Relaxed structures: Mg2SiO4

In Mg2SiO4, every Si atom was replaced by Ge or Sn. Each began in the structure of Mg2SiO4, and the atoms and the lattice relaxed within its symmetry.

Mg2SiO4 (Cmc21), relaxed in SCAN+rVV10 (VASP):
{"group": "Cmc2_1", "cell": {"a": 2.754, "b": 9.329, "c": 9.329}, "sites": [["Mg", "4a", 0, 0.1099, 0.0004], ["Mg", "4a", 0, 0.3618, 0.8313], ["O", "4a", 0, 0.0057, 0.7474], ["O", "4a", 0, 0.2486, 0.639], ["O", "4a", 0, 0.2942, 0.3586], ["O", "4a", 0, 0.4552, 0.0222], ["Si", "4a", 0, 0.373, 0.1858]]}

Mg2GeO4 (Cmc21), relaxed in SCAN+rVV10 (VASP):
{"group": "Cmc2_1", "cell": {"a": 2.847, "b": 9.544, "c": 9.541}, "sites": [["Ge", "4a", 0, 0.3714, 0.1855], ["Mg", "4a", 0, 0.1088, 0.9944], ["Mg", "4a", 0, 0.3622, 0.8312], ["O", "4a", 0, 0.0035, 0.7536], ["O", "4a", 0, 0.2572, 0.6386], ["O", "4a", 0, 0.2877, 0.3647], ["O", "4a", 0, 0.4603, 0.0168]]}

Mg2SnO4 (Cmc21), unstable to distortion according to a learned potential, relaxed in r2SCAN (our DFT code):
{"group": "Cmc2_1", "cell": {"a": 3.001, "b": 9.909, "c": 10.034}, "sites": [["Mg", "4a", 0, 0.1036, 0.9761], ["Mg", "4a", 0, 0.3625, 0.8339], ["O", "4a", 0, 0.0038, 0.7666], ["O", "4a", 0, 0.2672, 0.6428], ["O", "4a", 0, 0.2793, 0.3719], ["O", "4a", 0, 0.4675, 0.0094], ["Sn", "4a", 0, 0.3694, 0.1841]]}

Mg2GeO4 (Cmc21), held on the lattice of Mg2SiO4, relaxed in r2SCAN (our DFT code):
{"group": "Cmc2_1", "cell": {"a": 2.764, "b": 9.376, "c": 9.365}, "sites": [["Ge", "4a", 0, 0.372, 0.1853], ["Mg", "4a", 0, 0.1121, 0.0002], ["Mg", "4a", 0, 0.3626, 0.8315], ["O", "4a", 0, 0.0015, 0.7507], ["O", "4a", 0, 0.2595, 0.6366], ["O", "4a", 0, 0.2884, 0.3651], ["O", "4a", 0, 0.4597, 0.0152]]}
